Relaxed structures: KNa4I5

One point defect at a time was put into KNa4I5: K-on-Na antisite (site 1 of 2); I vacancy (site 2 of 3). The perfect cell has 30 atoms. Its lattice was held, and the atoms relaxed.

KNa4I5 (Immm), relaxed in SOGGA (VASP):
{"group": "Immm", "cell": {"a": 4.57, "b": 6.554, "c": 23.021}, "sites": [["I", "2d", 0, 0.5, 0], ["I", "4j", 0, 0.5, 0.1986], ["I", "4j", 0, 0.5, 0.3899], ["K", "2a", 0, 0, 0], ["Na", "4i", 0, 0, 0.2047], ["Na", "4i", 0, 0, 0.3981]]}

KNa4I5 (Immm), relaxed in LDA (CP2K):
{"group": "Immm", "cell": {"a": 4.506, "b": 6.45, "c": 22.681}, "sites": [["I", "2d", 0, 0.5, 0], ["I", "4j", 0, 0.5, 0.1987], ["I", "4j", 0, 0.5, 0.3909], ["K", "2a", 0, 0, 0], ["Na", "4i", 0, 0, 0.2045], ["Na", "4i", 0, 0, 0.3985]]}

A neutral K-on-Na antisite (site 1 of 2) in KNa4I5 (Immm), 30-atom cell, relaxed in HSE06 (our DFT code):
30
Lattice="4.6533 6.6918 0 9.3066 -6.6918 0 -2.3266 -3.3459 -11.7213" pbc="T T T"
I 6.988 -6.684 -11.694
I 6.972 -0.008 -11.694
Na 4.653 -6.692 -9.346
I 9.409 -3.376 -9.251
I 4.551 -3.316 -9.251
Na 0 -0.023 -9.33
Na 4.653 0.022 -9.33
I 0 -3.346 -9.16
I 6.968 -6.829 -7.061
I 2.327 0 -7.065
I 6.992 0.137 -7.061
Na 2.31 -3.302 -6.937
K 6.98 -3.346 -6.901
Na 2.343 3.302 -6.937
Na 0.003 -0.026 -4.786
Na 4.651 0.026 -4.786
Na 9.307 0 -4.762
I 4.653 3.346 -4.653
I 9.421 -3.352 -4.542
I 4.539 -3.34 -4.542
I 2.327 0 -2.612
I 6.971 -0.038 -2.588
I 11.642 0.038 -2.588
Na 6.98 -3.346 -2.367
Na 6.931 3.329 -2.358
Na 2.376 3.363 -2.358
K 0.048 0.009 -0.057
K 4.605 -0.009 -0.057
K 9.307 0 -0.019
I 4.653 3.346 -0.008

A neutral K-on-Na antisite (site 1 of 2) in KNa4I5 (Immm), 30-atom cell, relaxed in PBEsol (our DFT code):
30
Lattice="4.5897 6.582 0 9.1794 -6.582 0 -2.2948 -3.291 -11.5519" pbc="T T T"
I 6.892 -6.576 -11.53
I 2.295 0 -11.54
I 6.877 -0.006 -11.53
Na 4.59 -6.582 -9.223
Na -0.003 -0.019 -9.205
Na 4.592 0.019 -9.205
I 4.489 -3.267 -9.123
I 9.28 -3.316 -9.123
I 0 -3.291 -9.031
I 6.872 -6.718 -6.965
I 2.295 0 -6.967
I 6.897 0.136 -6.965
K 6.885 -3.291 -6.802
Na 2.281 -3.24 -6.828
Na 2.308 3.24 -6.828
Na -0.003 -0.02 -4.728
Na 4.593 0.02 -4.728
Na 9.179 0 -4.703
I 4.59 3.291 -4.58
I 4.48 -3.284 -4.474
I 9.289 -3.298 -4.474
I 2.295 0 -2.577
I 6.877 -0.03 -2.542
I 11.482 0.03 -2.542
Na 6.885 -3.291 -2.323
Na 2.345 3.307 -2.303
Na 6.834 3.275 -2.303
K 0.052 0.007 -0.059
K 4.538 -0.007 -0.059
K 9.179 0 -0.018

A neutral K-on-Na antisite (site 1 of 2) in KNa4I5 (Immm), 30-atom cell, relaxed in r2SCAN (our DFT code):
30
Lattice="4.632 6.6545 0 9.2641 -6.6545 0 -2.316 -3.3273 -11.6698" pbc="T T T"
I 6.956 -6.648 -11.647
I 6.94 -0.006 -11.647
Na 4.632 -6.655 -9.311
Na 0.001 -0.02 -9.296
Na 4.631 0.02 -9.296
I 9.363 -3.353 -9.216
I 4.533 -3.302 -9.216
I 0 -3.327 -9.126
I 6.938 -6.787 -7.03
I 2.316 0 -7.033
I 6.958 0.132 -7.03
Na 2.301 -3.281 -6.905
K 6.948 -3.327 -6.873
Na 2.331 3.281 -6.905
Na 0 -0.022 -4.767
Na 4.632 0.022 -4.767
Na 9.264 0 -4.744
I 4.632 3.327 -4.633
I 4.521 -3.321 -4.526
I 9.375 -3.333 -4.526
I 2.316 0 -2.595
I 6.94 -0.032 -2.566
I 11.588 0.032 -2.566
Na 6.948 -3.327 -2.351
Na 2.364 3.344 -2.337
Na 6.9 3.311 -2.337
K 0.05 0.007 -0.057
K 4.582 -0.007 -0.057
K 9.264 0 -0.017
I 4.632 3.327 0.001

A neutral K-on-Na antisite (site 1 of 2) in KNa4I5 (Immm), 30-atom cell, relaxed in SOGGA (VASP):
30
Lattice="4.5704 6.554 0 9.1408 -6.554 0 -2.2852 -3.277 -11.5106" pbc="T T T"
I 6.862 -6.548 -11.487
I 2.285 0 -11.498
I 6.849 -0.006 -11.487
Na 4.57 -6.554 -9.187
Na -0.004 -0.022 -9.173
Na 4.574 0.022 -9.173
I 9.245 -3.304 -9.086
I 4.467 -3.25 -9.086
I 0 -3.277 -8.993
I 6.844 -6.694 -6.942
I 2.285 0 -6.946
I 6.868 0.14 -6.942
K 6.856 -3.277 -6.772
Na 2.271 -3.223 -6.798
Na 2.299 3.223 -6.798
Na -0.002 -0.02 -4.718
Na 4.572 0.02 -4.718
Na 9.141 0 -4.692
I 4.57 3.277 -4.562
I 4.456 -3.271 -4.453
I 9.256 -3.283 -4.453
I 2.285 0 -2.577
I 6.847 -0.032 -2.541
I 11.434 0.032 -2.541
Na 6.856 -3.277 -2.317
Na 2.339 3.293 -2.288
Na 6.802 3.261 -2.288
K 0.054 0.008 -0.063
K 4.517 -0.008 -0.063
K 9.141 0 -0.018

A neutral K-on-Na antisite (site 1 of 2) in KNa4I5 (Immm), 30-atom cell, relaxed in LDA (CP2K):
30
Lattice="4.506 6.45 0 9.012 -6.45 0 -2.253 -3.225 -11.3403" pbc="T T T"
I 6.767 -6.445 -11.324
I 2.253 0 -11.32
I 6.751 -0.005 -11.324
Na 4.506 -6.45 -9.059
I 4.413 -3.203 -8.968
I 9.105 -3.247 -8.968
Na -0.007 -0.019 -9.025
Na 4.513 0.019 -9.025
I 0 -3.225 -8.88
I 6.744 -6.574 -6.835
I 2.253 0 -6.838
I 6.774 0.124 -6.835
Na 2.232 -3.176 -6.699
K 6.759 -3.225 -6.691
Na 2.274 3.176 -6.699
Na -0.005 -0.019 -4.645
Na 4.511 0.019 -4.645
Na 9.012 0 -4.607
I 4.506 3.225 -4.498
I 4.402 -3.219 -4.405
I 9.116 -3.231 -4.405
I 2.253 0 -2.52
I 6.749 -0.024 -2.481
I 11.275 0.024 -2.481
Na 6.759 -3.225 -2.287
Na 2.307 3.239 -2.252
Na 6.705 3.211 -2.252
K 0.051 0.007 -0.058
K 4.455 -0.007 -0.058
K 9.012 0 -0.02

A neutral I vacancy (site 2 of 3) in KNa4I5 (Immm), 30-atom cell, spin-polarized, relaxed in HSE06 (our DFT code):
29
Lattice="4.6533 6.6918 0 9.3066 -6.6918 0 -2.3266 -3.3459 -11.7213" pbc="T T T"
I 2.331 -6.694 -11.719
I 2.323 0.002 -11.719
K 7.078 -3.344 -11.621
K 11.536 -3.348 -11.621
Na 4.647 -6.64 -9.324
Na 0.006 -0.052 -9.324
Na 4.653 0 -9.318
I -0.014 -3.361 -9.139
I 4.667 -3.331 -9.139
I 6.98 -6.692 -7.083
I 2.315 0.007 -7.061
I 6.991 -0.007 -7.061
Na 11.547 -3.351 -7.013
Na 7.066 -3.341 -7.013
Na 2.327 -3.346 -6.92
Na -0.004 -0.018 -4.781
Na 4.653 0 -4.755
Na 9.311 0.018 -4.781
I 4.668 -3.334 -4.678
I 9.307 -3.346 -4.709
I 4.638 3.334 -4.678
I 11.633 0 -2.576
I 2.289 -0.002 -2.544
I 7.018 0.002 -2.544
Na 6.984 -3.333 -2.419
Na 2.323 3.333 -2.419
Na 6.98 3.346 -2.414
I 9.307 -3.346 -0.011
K 4.653 0 -0.005

A neutral I vacancy (site 2 of 3) in KNa4I5 (Immm), 30-atom cell, spin-polarized, relaxed in PBEsol (our DFT code):
29
Lattice="4.5897 6.582 0 9.1794 -6.582 0 -2.2948 -3.291 -11.5519" pbc="T T T"
K 6.973 -3.291 -11.457
K 11.386 -3.291 -11.457
Na 4.578 -6.542 -9.195
Na 0.011 -0.04 -9.195
Na 4.59 0 -9.202
I -0.006 -3.304 -9.013
I 4.596 -3.278 -9.013
I 6.885 -6.582 -6.978
I 2.291 0.003 -6.959
I 6.888 -0.003 -6.959
Na 6.974 -3.283 -6.92
Na 11.385 -3.299 -6.92
Na 2.295 -3.291 -6.81
Na -0.004 -0.015 -4.717
Na 4.59 0 -4.685
Na 9.183 0.015 -4.717
I 4.613 -3.279 -4.611
I 9.179 -3.291 -4.628
I 4.566 3.279 -4.611
I 2.256 0.002 -2.501
I 6.923 -0.002 -2.501
I 11.474 0 -2.526
Na 6.888 -3.284 -2.367
Na 2.291 3.284 -2.367
Na 6.885 3.291 -2.38
I 4.591 -3.294 -0.003
I 9.179 -3.291 -0.009
K 4.59 0 -0.007
I 4.589 3.294 -0.003

A neutral I vacancy (site 2 of 3) in KNa4I5 (Immm), 30-atom cell, spin-polarized, relaxed in r2SCAN (our DFT code):
29
Lattice="4.632 6.6545 0 9.2641 -6.6545 0 -2.316 -3.3273 -11.6698" pbc="T T T"
K 7.058 -3.326 -11.559
K 11.47 -3.329 -11.559
Na 4.622 -6.613 -9.289
Na 0.01 -0.041 -9.289
Na 4.632 0 -9.288
I -0.008 -3.34 -9.107
I 4.64 -3.314 -9.107
I 6.948 -6.655 -7.052
Na 7.036 -3.32 -6.989
Na 11.492 -3.334 -6.989
I 2.31 0.004 -7.028
I 6.954 -0.004 -7.028
Na 2.316 -3.327 -6.89
Na -0.003 -0.018 -4.761
Na 9.267 0.018 -4.761
I 4.65 -3.313 -4.661
I 9.264 -3.327 -4.686
Na 4.632 0 -4.727
I 4.614 3.313 -4.661
I 11.58 0 -2.561
I 2.273 -0.001 -2.521
I 6.991 0.001 -2.521
Na 6.952 -3.315 -2.402
Na 2.312 3.315 -2.402
Na 6.948 3.327 -2.402
I 4.632 -3.328 -0.003
I 9.264 -3.327 -0.018
K 4.632 0 -0.006
I 4.632 3.328 -0.003

A neutral I vacancy (site 2 of 3) in KNa4I5 (Immm), 30-atom cell, spin-polarized, relaxed in SOGGA (VASP):
29
Lattice="4.5704 6.554 0 9.1408 -6.554 0 -2.2852 -3.277 -11.5106" pbc="T T T"
K 6.949 -3.277 -11.406
K 11.332 -3.277 -11.406
Na 4.56 -6.518 -9.168
Na 0.011 -0.036 -9.168
Na 4.57 0 -9.17
I -0.003 -3.289 -8.974
I 4.573 -3.265 -8.974
I 6.856 -6.554 -6.954
Na 6.955 -3.267 -6.899
Na 11.326 -3.287 -6.899
I 2.283 0.001 -6.935
I 6.858 -0.001 -6.935
Na 2.285 -3.277 -6.779
Na -0.004 -0.015 -4.702
Na 4.57 0 -4.671
Na 9.145 0.015 -4.702
I 4.601 -3.265 -4.599
I 9.141 -3.277 -4.602
I 4.54 3.265 -4.599
I 2.243 -0.006 -2.494
I 6.897 0.006 -2.494
I 11.426 0 -2.52
Na 6.856 -3.267 -2.354
Na 2.285 3.267 -2.354
Na 6.856 3.277 -2.376
I 9.141 -3.277 -0.013
K 4.57 0 -0.007
I 4.574 3.28 -0.007
I 9.137 3.274 -0.007

A neutral I vacancy (site 2 of 3) in KNa4I5 (Immm), 30-atom cell, spin-polarized, relaxed in LDA (CP2K):
29
Lattice="4.506 6.45 0 9.012 -6.45 0 -2.253 -3.225 -11.3403" pbc="T T T"
K 6.852 -3.223 -11.254
K 11.172 -3.227 -11.254
Na 4.502 -6.426 -9.025
Na 0.004 -0.024 -9.025
Na 4.506 0 -9.047
I -0.008 -3.237 -8.869
I 4.514 -3.213 -8.869
I 6.759 -6.45 -6.842
Na 6.844 -3.21 -6.802
Na 11.18 -3.24 -6.802
I 2.248 0 -6.83
I 6.764 0 -6.83
Na 2.253 -3.225 -6.692
Na 9.006 -6.455 -4.613
I 9.012 -3.225 -4.55
Na 4.506 0 -4.599
Na 9.018 0.005 -4.613
I 4.532 -3.219 -4.53
I 4.48 3.219 -4.53
I 11.265 0 -2.468
I 2.214 -0.002 -2.435
I 6.798 0.002 -2.435
Na 6.776 -3.212 -2.321
Na 11.248 -3.238 -2.321
Na 6.759 3.225 -2.334
I 4.512 -3.227 -0.008
I 9.012 -3.225 -0.005
K 4.506 0 -0.006
I 4.5 3.227 -0.008
